Relaxed structures: La4N2Se3

In La4N2Se3, one N atom in 8 was replaced by P or S. All runs used one cell of 36 atoms, in which the atoms and the lattice relaxed.

La4N2Se3 (C2/c), relaxed in r2SCAN:
{"group": "C2/c", "cell": {"a": 13.395, "b": 10.377, "c": 6.624, "beta": 90.16}, "sites": [["La", "8f", 0.1262, 0.1819, 0.029], ["La", "8f", 0.1647, 0.4226, 0.5757], ["N", "8f", 0.2058, 0.3745, 0.9165], ["Se", "4e", 0, 0.4029, 0.25], ["Se", "8f", 0.117, 0.1313, 0.5358]]}

La4N2Se3 (C2/c), relaxed in PBEsol:
{"group": "C2/c", "cell": {"a": 13.247, "b": 10.245, "c": 6.503, "beta": 90.28}, "sites": [["La", "8f", 0.1252, 0.1812, 0.9698], ["La", "8f", 0.1645, 0.4216, 0.4272], ["N", "8f", 0.2057, 0.3743, 0.0838], ["Se", "4e", 0, 0.4026, 0.75], ["Se", "8f", 0.116, 0.1304, 0.4667]]}

La4N2Se3 (C2/c), relaxed in r2SCAN+D3(BJ):
{"group": "C2/c", "cell": {"a": 13.335, "b": 10.334, "c": 6.571, "beta": 90.02}, "sites": [["La", "8f", 0.1255, 0.1816, 0.9706], ["La", "8f", 0.1648, 0.4221, 0.4257], ["N", "8f", 0.2058, 0.3745, 0.0837], ["Se", "4e", 0, 0.4029, 0.75], ["Se", "8f", 0.1162, 0.1308, 0.4642]]}

P substituting for N in La4N2Se3 (C2/c), 1 in 8, relaxed in r2SCAN:
36
Lattice="0.0041 10.4391 -0.0739 -6.6778 5.1696 6.7187 6.6994 -5.2646 6.8592" pbc="T T T"
Se -0.023 4.194 1.756
La -2.247 6.056 2.805
Se -1.51 9.073 2.836
N 2.727 6.553 2.866
La -1.715 1.919 3.192
Se 1.557 1.334 3.682
La 1.699 8.54 3.701
N -2.777 3.912 3.931
La 2.223 4.396 3.89
N 3.966 -1.336 4.05
Se -0.032 6.222 5.052
P -3.996 8.989 6.09
N 2.755 3.873 6.164
La -2.185 4.37 6.222
La 4.613 -0.842 6.316
Se 5.168 -3.893 6.54
Se -1.602 1.358 6.582
La 5.008 3.266 6.563
La -1.491 8.303 6.831
Se -5.122 14.258 6.796
Se 1.649 9.016 6.915
La 1.705 1.834 6.953
La 2.265 6.008 7.193
N 3.974 1.244 7.334
La -5.085 6.79 7.272
La -4.58 11.382 7.333
N -2.725 6.377 7.478
Se -0.014 4.208 8.376
N 2.776 6.514 9.468
La -2.145 5.909 9.721
La -1.668 1.851 9.947
Se -1.533 8.991 9.914
Se 1.516 1.275 10.085
La 1.706 8.515 10.309
La 2.202 4.39 10.373
Se 0.08 6.177 11.816

P substituting for N in La4N2Se3 (C2/c), 1 in 8, relaxed in PBEsol:
36
Lattice="0.0114 10.3053 -0.0839 -6.5746 5.091 6.5501 6.6511 -5.1997 6.7536" pbc="T T T"
Se -0.001 4.132 1.707
La -2.206 5.982 2.76
N 2.715 6.466 2.82
Se -1.454 8.961 2.805
La -1.667 1.877 3.083
Se 1.542 1.307 3.607
La 1.687 8.437 3.629
N -2.721 3.854 3.827
La 2.222 4.322 3.79
N 3.936 -1.319 3.989
Se -0.004 6.13 4.936
P -3.914 8.874 5.932
N 2.752 3.81 6.048
La -2.129 4.292 6.09
La 4.589 -0.845 6.224
La 4.993 3.227 6.448
Se 5.137 -3.858 6.473
Se -1.551 1.306 6.47
Se -5.037 14.067 6.603
La -1.425 8.212 6.659
La 1.702 1.8 6.822
Se 1.657 8.912 6.773
La 2.256 5.935 7.024
La -5.004 6.692 7.071
La -4.504 11.235 7.143
N 3.961 1.229 7.214
N -2.661 6.298 7.295
Se 0.015 4.13 8.198
N 2.785 6.425 9.269
La -2.082 5.835 9.521
La -1.598 1.806 9.726
Se -1.451 8.873 9.715
Se 1.531 1.247 9.925
La 2.225 4.316 10.141
La 1.724 8.398 10.103
Se 0.136 6.082 11.569

S substituting for N in La4N2Se3 (C2/c), 1 in 8, relaxed in r2SCAN:
36
Lattice="-0.0185 10.4518 -0.052 -6.6807 5.2045 6.7111 6.6816 -5.2714 6.8087" pbc="T T T"
Se -0.001 4.182 1.725
La -2.238 6.05 2.809
N 2.711 6.566 2.848
Se -1.575 9.084 2.969
La -1.711 1.92 3.179
Se 1.554 1.332 3.641
La 1.672 8.562 3.688
N -2.782 3.912 3.915
La 2.206 4.396 3.883
Se -0.037 6.24 5.033
N 2.736 3.871 6.142
S -4.025 9.061 6.109
La -2.205 4.391 6.187
La 4.569 -0.829 6.29
Se 5.16 -3.9 6.509
Se -1.63 1.337 6.514
La 4.978 3.269 6.556
La -1.485 8.343 6.736
La 1.679 1.849 6.938
Se 1.591 9.042 6.939
Se -5.16 14.308 6.922
La 2.229 6.009 7.144
La -5.095 6.821 7.229
N 3.941 1.258 7.315
N -2.752 6.451 7.384
La -4.579 11.454 7.356
Se -0.041 4.18 8.334
N 2.721 6.519 9.427
La -2.158 5.933 9.658
Se -1.567 9.021 9.832
La -1.669 1.886 9.935
Se 1.527 1.321 10.18
La 1.656 8.532 10.24
La 2.132 4.456 10.331
N -2.719 3.877 10.74
Se 0.052 6.222 11.785

S substituting for N in La4N2Se3 (C2/c), 1 in 8, relaxed in PBEsol:
36
Lattice="-0.0139 10.3181 -0.0562 -6.5823 5.1316 6.5485 6.636 -5.2044 6.7015" pbc="T T T"
Se 0.014 4.122 1.679
La -2.197 5.975 2.762
N 2.695 6.479 2.805
Se -1.524 8.97 2.944
La -1.667 1.881 3.085
Se 1.539 1.308 3.568
La 1.66 8.46 3.621
N -2.728 3.857 3.818
La 2.201 4.327 3.79
N 3.933 -1.312 3.965
Se -0.01 6.152 4.922
N 2.731 3.815 6.03
S -3.943 8.951 5.964
La -2.152 4.321 6.065
La 4.545 -0.831 6.198
Se 5.132 -3.861 6.432
Se -1.577 1.301 6.406
La 4.964 3.234 6.435
La -1.427 8.255 6.57
Se -5.086 14.124 6.725
La 1.677 1.818 6.808
Se 1.599 8.937 6.802
La 2.224 5.942 6.988
La -5.021 6.734 7.032
N 3.928 1.245 7.191
N -2.692 6.373 7.212
La -4.511 11.309 7.169
Se -0.01 4.114 8.162
N 2.731 6.436 9.241
La -2.099 5.866 9.462
Se -1.49 8.908 9.649
La -1.604 1.846 9.716
Se 1.542 1.297 10.013
La 2.153 4.38 10.115
La 1.673 8.421 10.051
Se 0.099 6.131 11.545

S substituting for N in La4N2Se3 (C2/c), 1 in 8, relaxed in r2SCAN+D3(BJ):
36
Lattice="-0.0165 10.4157 -0.0507 -6.6446 5.1857 6.6282 6.6691 -5.2514 6.7474" pbc="T T T"
Se 0.003 4.166 1.699
La -2.224 6.03 2.79
N 2.71 6.541 2.827
Se -1.55 9.053 2.968
La -1.691 1.905 3.133
Se 1.544 1.325 3.603
La 1.668 8.539 3.646
La 2.208 4.371 3.83
N -2.762 3.894 3.866
Se -0.022 6.211 4.972
S -3.987 9.044 6.043
N 2.738 3.856 6.082
La -2.184 4.369 6.123
La 4.561 -0.83 6.237
Se 5.153 -3.891 6.457
Se -1.601 1.324 6.452
La 4.978 3.263 6.492
La -1.455 8.327 6.639
Se -5.137 14.261 6.841
La 1.677 1.842 6.867
Se 1.593 9.021 6.878
La 2.23 5.997 7.06
La -5.071 6.8 7.101
N 3.936 1.258 7.25
N -2.729 6.433 7.285
La -4.555 11.422 7.262
Se -0.026 4.162 8.245
N 2.73 6.495 9.329
La -2.14 5.924 9.55
Se -1.531 8.996 9.732
La -1.639 1.874 9.821
Se 1.535 1.315 10.135
La 1.664 8.502 10.14
La 2.145 4.434 10.218
N -2.693 3.866 10.617
Se 0.07 6.197 11.658
